Relaxed structures: NbB2

One point defect at a time was put into NbB2: B vacancy; Nb vacancy; N interstitial. The perfect cell has 24 atoms. Its lattice was held, and the atoms relaxed.

A neutral B vacancy in NbB2 (P6/mmm), 24-atom cell, relaxed in PBEsol (VASP):
{"group": "P-6m2", "cell": {"a": 6.189, "c": 6.578}, "sites": [["B", "1c", "1/3", "2/3", 0], ["B", "1d", "1/3", "2/3", 0.5], ["B", "1f", "2/3", "1/3", 0.5], ["B", "3j", 0.1662, 0.3323, 0], ["B", "3j", 0.3348, 0.1674, 0], ["B", "3k", 0.1663, 0.3327, 0.5], ["B", "3k", 0.3337, 0.1668, 0.5], ["Nb", "2g", 0, 0, 0.2492], ["Nb", "6n", 0.5013, 0.0026, 0.2478]]}

A neutral Nb vacancy in NbB2 (P6/mmm), 24-atom cell, relaxed in PBEsol (VASP):
{"group": "P6/mmm", "cell": {"a": 6.189, "c": 6.578}, "sites": [["B", "4h", "1/3", "2/3", 0.2504], ["B", "12o", 0.1642, 0.3283, 0.2447], ["Nb", "1b", 0, 0, 0.5], ["Nb", "3f", 0, 0.5, 0], ["Nb", "3g", 0, 0.5, 0.5]]}

A neutral N interstitial in NbB2 (P6/mmm), 24-atom cell, relaxed in PBEsol (VASP):
{"group": "Cmm2", "cell": {"a": 6.189, "b": 10.72, "c": 6.578}, "sites": [["B", "4e", 0, 0.0832, 0.749], ["B", "4e", 0, 0.0832, 0.2574], ["B", "4e", 0, 0.3903, 0.7312], ["B", "4e", 0, 0.4159, 0.2499], ["B", "8f", 0.2455, 0.1705, 0.7441], ["B", "8f", 0.2487, 0.3332, 0.2511], ["N", "2b", 0, 0.5, 0.8444], ["Nb", "4d", 0.2354, 0, 0.021], ["Nb", "4d", 0.2494, 0, 0.4925], ["Nb", "4e", 0, 0.2456, 0.4905], ["Nb", "4e", 0, 0.246, 0.0026]]}
